Relaxed structures: SnSi2

In SnSi2, every Sn atom was replaced by Ge or Pb. Each began in the structure of SnSi2, and the atoms and the lattice relaxed within its symmetry.

GeSi2 (I-4m2), relaxed in PBE (VASP):
{"group": "I-4m2", "cell": {"a": 3.926, "c": 16.654}, "sites": [["Ge", "4f", 0, 0.5, 0.5844], ["Si", "2b", 0, 0, 0.5], ["Si", "2c", 0, 0.5, 0.25], ["Si", "4e", 0, 0, 0.1692]]}

PbSi2 (I-4m2), relaxed in PBE (VASP):
{"group": "I-4m2", "cell": {"a": 4.207, "c": 18.17}, "sites": [["Pb", "4f", 0, 0.5, 0.5898], ["Si", "2b", 0, 0, 0.5], ["Si", "2c", 0, 0.5, 0.25], ["Si", "4e", 0, 0, 0.1807]]}

PbSi2 (I-4m2), relaxed in r2SCAN (VASP):
{"group": "I-4m2", "cell": {"a": 4.169, "c": 17.962}, "sites": [["Pb", "4f", 0, 0.5, 0.5894], ["Si", "2b", 0, 0, 0.5], ["Si", "2c", 0, 0.5, 0.25], ["Si", "4e", 0, 0, 0.18]]}

PbSi2 (I-4m2), held on the lattice of SnSi2, relaxed in PBE (VASP):
{"group": "I-4m2", "cell": {"a": 4.139, "c": 17.629}, "sites": [["Pb", "4f", 0, 0.5, 0.59], ["Si", "2b", 0, 0, 0.5], ["Si", "2c", 0, 0.5, 0.25], ["Si", "4e", 0, 0, 0.1811]]}
